Orthorhombic CaMnGeO4 from first principles

The starting structure is Materials Project mp-1214074.

VASP relaxed the atoms and the lattice in PBE+U, with PBE PAW potentials (O, Ca_pv, Mn_pv, Ge_d), a 520 eV cutoff, Gaussian smearing of 0.05 eV, U = 3.9 eV on Mn d and 2×4×5 k-points along the computed cell's own vectors. r2SCAN was run once at that geometry, with no U, from the same starting spins. The spins are collinear and spin–orbit coupling is left out, so no moment has an orbital part. An atom's moment is the part within a sphere round it, so the atoms' moments needn't add up to the cell's. In a test, such moments on V to Ni lay typically 0.2 to 0.4 μB from measured ordered moments. In a test, a search of spin orders like the one below ended with antiparallel spins for three in four known antiferromagnets, and with parallel ones for seven in eight ferromagnets.

Computing times, on virtual CPUs of a shared server
Method | k-points | Work | Runs | Total CPU time
PBE+U (VASP) | 2×4×5 | 1 cell of 28 atoms, relaxed | 6 | 4.5 h
r2SCAN (VASP) | 2×4×5 | 1 cell of 28 atoms, fixed geometry | 1 | 75 min
A total includes any relaxation, mostly from another method's geometry, and further runs for band edges, spin states, other properties or references, whose cells and meshes can differ.

The PBE+U formation energy is against the pure elements, each relaxed by the same method but with no U on Mn. It includes the fitted corrections of Wang et al. (2021) that the Materials Project uses: −0.687 eV for each O and −1.668 eV for each Mn. In a test on known compounds, such values lay typically 0.05 eV per atom from measured enthalpies, and over 0.18 in one case of ten. It doesn't show whether the crystal is stable against other compounds.

The crystal is orthorhombic (Pnma). Its 28-atom cell in JSON:
{"lattice_angstrom": [[11.45, 0.0, 0.0], [0.0, 6.5861, 0.0], [0.0, 0.0, 5.1644]], "species": ["O", "O", "O", "O", "O", "O", "O", "O", "O", "O", "O", "O", "O", "O", "O", "O", "Ca", "Ca", "Ca", "Ca", "Mn", "Mn", "Mn", "Mn", "Ge", "Ge", "Ge", "Ge"], "fractional": [[0.0865, 0.75, 0.2339], [0.9135, 0.25, 0.7661], [0.4135, 0.25, 0.7339], [0.5865, 0.75, 0.2661], [0.4468, 0.75, 0.7629], [0.5532, 0.25, 0.2371], [0.0532, 0.25, 0.2629], [0.9468, 0.75, 0.7371], [0.1548, 0.536, 0.7287], [0.8452, 0.464, 0.2713], [0.3452, 0.464, 0.2287], [0.8452, 0.036, 0.2713], [0.6548, 0.536, 0.7713], [0.1548, 0.964, 0.7287], [0.6548, 0.964, 0.7713], [0.3452, 0.036, 0.2287], [0.2767, 0.75, 0.0108], [0.7233, 0.25, 0.9892], [0.2233, 0.25, 0.5108], [0.7767, 0.75, 0.4892], [0.5, 0.5, 0.5], [0.0, 0.5, 0.0], [0.5, 0.0, 0.5], [0.0, 0.0, 0.0], [0.0872, 0.75, 0.5756], [0.9128, 0.25, 0.4244], [0.4128, 0.25, 0.0756], [0.5872, 0.75, 0.9244]]}

Spin moments in μB, in the same order of atoms:
PBE+U: 0.00 0.00 0.00 0.00 0.00 0.00 0.00 0.00 −0.01 −0.01 0.01 0.01 0.01 0.01 −0.01 −0.01 0.00 0.00 0.00 0.00 4.63 −4.63 −4.63 4.63 0.00 0.00 0.00 0.00
r2SCAN: 0.00 0.00 0.00 0.00 0.00 0.00 0.00 0.00 −0.02 −0.02 0.02 0.02 0.02 0.02 −0.02 −0.02 0.00 0.00 0.00 0.00 4.56 −4.56 −4.56 4.56 0.00 0.00 0.00 0.00

Net spin moment of the 28-atom cell: PBE+U gives 0.00 μB, r2SCAN gives 0.00 μB
Formation energy: PBE+U gives −2.574 eV/atom
Volume: PBE+U gives 13.91 Å³ per atom

In PBE+U the state given has antiparallel spins that cancel, and a gap at the computed k-points. Its spins started with sizes of 5 μB on Mn. The crystal was first relaxed from a start with parallel spins, and two other patterns of signs were then tried at that geometry. The lower lay 7 meV per atom of Mn below the first state, so it was relaxed in its turn and is the one given. The first had parallel spins, with a net moment of 20.00 μB for this cell. So small a difference leaves the true order open. The relaxation kept the symmetry of the atoms and their starting spins. Any distortions of under 0.02 Å were then averaged out.